Relaxed structures: GeO2

In GeO2, one O atom in 16 was replaced by N, F or Cl. All runs used one cell of 24 atoms, in which the atoms and the lattice relaxed.

N substituting for O in GeO2 (P42/mnm), 1 in 16, spin-polarized, relaxed in r2SCAN (VASP):
{"group": "Imm2", "cell": {"a": 6.258, "b": 11.548, "c": 6.266}, "sites": [["Ge", "2a", 0, 0, 0.0045], ["Ge", "2b", 0, 0.5, 0.9983], ["Ge", "4d", 0, 0.1264, 0.4983], ["Ge", "4d", 0, 0.25, 0.9989], ["Ge", "4d", 0, 0.375, 0.5004], ["N", "2a", 0, 0, 0.6966], ["O", "2a", 0, 0, 0.3025], ["O", "2b", 0, 0.5, 0.3058], ["O", "2b", 0, 0.5, 0.6936], ["O", "4d", 0, 0.2503, 0.3056], ["O", "4d", 0, 0.2514, 0.6941], ["O", "8e", 0.1937, 0.3754, 0.0001], ["O", "8e", 0.1949, 0.1259, 0.001]]}

N substituting for O in GeO2 (P42/mnm), 1 in 16, spin-polarized, relaxed in PBEsol (GPAW):
{"group": "Imm2", "cell": {"a": 6.293, "b": 11.61, "c": 6.291}, "sites": [["Ge", "2a", 0, 0, 0.0031], ["Ge", "2b", 0, 0.5, 0.9986], ["Ge", "4d", 0, 0.126, 0.4992], ["Ge", "4d", 0, 0.25, 0.9992], ["Ge", "4d", 0, 0.375, 0.5002], ["N", "2a", 0, 0, 0.6965], ["O", "2a", 0, 0, 0.3028], ["O", "2b", 0, 0.5, 0.3061], ["O", "2b", 0, 0.5, 0.6933], ["O", "4d", 0, 0.2502, 0.3059], ["O", "4d", 0, 0.2515, 0.6939], ["O", "8e", 0.1934, 0.3753, 0], ["O", "8e", 0.1946, 0.1259, 0.0007]]}

F substituting for O in GeO2 (P42/mnm), 1 in 16, relaxed in r2SCAN (VASP):
{"group": "Imm2", "cell": {"a": 6.259, "b": 11.696, "c": 6.363}, "sites": [["F", "2a", 0, 0, 0.7027], ["Ge", "2a", 0, 0, 0.027], ["Ge", "2b", 0, 0.5, 0.9996], ["Ge", "4d", 0, 0.1339, 0.4878], ["Ge", "4d", 0, 0.2501, 0.995], ["Ge", "4d", 0, 0.3776, 0.4992], ["O", "2a", 0, 0, 0.3189], ["O", "2b", 0, 0.5, 0.3047], ["O", "2b", 0, 0.5, 0.6943], ["O", "4d", 0, 0.2514, 0.6918], ["O", "4d", 0, 0.2542, 0.3009], ["O", "8e", 0.1929, 0.1236, 0.001], ["O", "8e", 0.1967, 0.3754, 0.9998]]}

F substituting for O in GeO2 (P42/mnm), 1 in 16, relaxed in PBEsol (GPAW):
{"group": "Imm2", "cell": {"a": 6.286, "b": 11.746, "c": 6.389}, "sites": [["F", "2a", 0, 0, 0.7014], ["Ge", "2a", 0, 0, 0.0267], ["Ge", "2b", 0, 0.5, 0.9996], ["Ge", "4d", 0, 0.1336, 0.4884], ["Ge", "4d", 0, 0.2501, 0.9952], ["Ge", "4d", 0, 0.3775, 0.4992], ["O", "2a", 0, 0, 0.3193], ["O", "2b", 0, 0.5, 0.3047], ["O", "2b", 0, 0.5, 0.6941], ["O", "4d", 0, 0.2515, 0.6917], ["O", "4d", 0, 0.2542, 0.3011], ["O", "8e", 0.1926, 0.1236, 0.0008], ["O", "8e", 0.1963, 0.3754, 0]]}

Cl substituting for O in GeO2 (P42/mnm), 1 in 16, relaxed in r2SCAN (VASP):
{"group": "Imm2", "cell": {"a": 6.273, "b": 11.79, "c": 6.587}, "sites": [["Cl", "2a", 0, 0, 0.712], ["Ge", "2a", 0, 0, 0.0537], ["Ge", "2b", 0, 0.5, 0.9934], ["Ge", "4d", 0, 0.1424, 0.4761], ["Ge", "4d", 0, 0.2498, 0.9879], ["Ge", "4d", 0, 0.3792, 0.5014], ["O", "2a", 0, 0, 0.3242], ["O", "2b", 0, 0.5, 0.3078], ["O", "2b", 0, 0.5, 0.6913], ["O", "4d", 0, 0.2512, 0.6867], ["O", "4d", 0, 0.2611, 0.2998], ["O", "8e", 0.1924, 0.1251, 0.0162], ["O", "8e", 0.1953, 0.3721, 0.9873]]}
